Magnetic moments of Rb2Sb2Fe2O7 (P-3m1)

The starting structure is that of Cs2Sb2Al2O7 (P-3m1), with Al replaced by Fe, and Cs replaced by Rb.

VASP relaxed the atoms and the lattice in PBE+U, with PBE PAW potentials (O, Fe_pv, Rb_sv, Sb), a 520 eV cutoff, Gaussian smearing of 0.05 eV, U = 5.3 eV on Fe d and 4×3×2 k-points along the computed cell's own vectors. r2SCAN was run once at that geometry, with no U, from the same starting spins. The spins are collinear and spin–orbit coupling is left out, so no moment has an orbital part. An atom's moment is the part within a sphere round it, so the atoms' moments needn't add up to the cell's. In a test, such moments on V to Ni lay typically 0.2 to 0.4 μB from measured ordered moments. In a test, a search of spin orders like the one below ended with antiparallel spins for three in four known antiferromagnets, and with parallel ones for seven in eight ferromagnets.

Computing times, on virtual CPUs of a shared Intel Xeon server
Method | k-points | Work | Runs | Total CPU time
PBE+U (VASP) | 4×3×2 | 1 cell of 26 atoms, relaxed | 9 | 6 h
r2SCAN (VASP) | 4×3×2 | 1 cell of 26 atoms, fixed geometry | 1 | 84 min
A total includes any relaxation, mostly from another method's geometry, and further runs for band edges, spin states, other properties or references, whose cells and meshes can differ.

The PBE+U formation energy is against the pure elements, each relaxed by the same method but with no U on Fe. It includes the fitted corrections of Wang et al. (2021) that the Materials Project uses: −0.687 eV for each O and −2.256 eV for each Fe. In a test on known compounds, such values lay typically 0.05 eV per atom from measured enthalpies, and over 0.18 in one case of ten. It doesn't show whether the crystal is stable against other compounds.

The crystal is trigonal (P-3m1). Its 26-atom cell in POSCAR format:
Rb2Sb2Fe2O7
1.0
-5.9715 0 0
0 0 -8.7056
0 -10.343 0
O Fe Rb Sb
14 4 4 4
Direct
0.7402 0.2873 0.9134
0.2402 0.7127 0.5866
0.2598 0.2873 0.9134
0.7598 0.7127 0.5866
0 0 0
0 0.7127 0.8268
0.5 0.2873 0.6732
0.2402 0.2873 0.4134
0.7402 0.7127 0.0866
0.7598 0.2873 0.4134
0.2598 0.7127 0.0866
0.5 0 0.5
0.5 0.7127 0.3268
0 0.2873 0.1732
0 0.7903 0
0 0.2097 0
0.5 0.7903 0.5
0.5 0.2097 0.5
0 0.4044 0.6667
0.5 0.5956 0.8333
0.5 0.4044 0.1667
0 0.5956 0.3333
0 0.8368 0.6667
0.5 0.1632 0.8333
0.5 0.8368 0.1667
0 0.1632 0.3333

Spin moments in μB, in the same order of atoms:
PBE+U: −0.11 −0.11 −0.11 −0.11 0.00 0.10 0.10 0.11 0.11 0.11 0.11 0.00 −0.10 −0.10 4.18 −4.18 −4.18 4.18 0.00 0.00 0.00 0.00 −0.01 −0.01 0.01 0.01
r2SCAN: −0.14 −0.14 −0.14 −0.14 0.00 0.13 0.13 0.14 0.14 0.14 0.14 0.00 −0.13 −0.13 3.95 −3.95 −3.95 3.95 0.00 0.00 0.00 0.00 −0.01 −0.01 0.01 0.01

Property | Method and value
Net spin moment of the 26-atom cell | PBE+U gives 0.00 μB, r2SCAN gives 0.00 μB
Formation energy | PBE+U gives −1.842 eV/atom
Volume | PBE+U gives 20.68 Å³ per atom

In PBE+U the state given has antiparallel spins that cancel, and a gap at the computed k-points. Its spins started with sizes of 5 μB on Fe. The cell was doubled to hold this order. The crystal was first relaxed from a start with parallel spins, and two other patterns of signs were then tried at that geometry. The lower lay 124 meV per atom of Fe below the first state, so it was relaxed in its turn and is the one given. The first had parallel spins, with a net moment of 20.00 μB for this cell. An order that wasn't tried may lie lower. The relaxation kept the symmetry of the atoms and their starting spins. Any distortions of under 0.02 Å were then averaged out.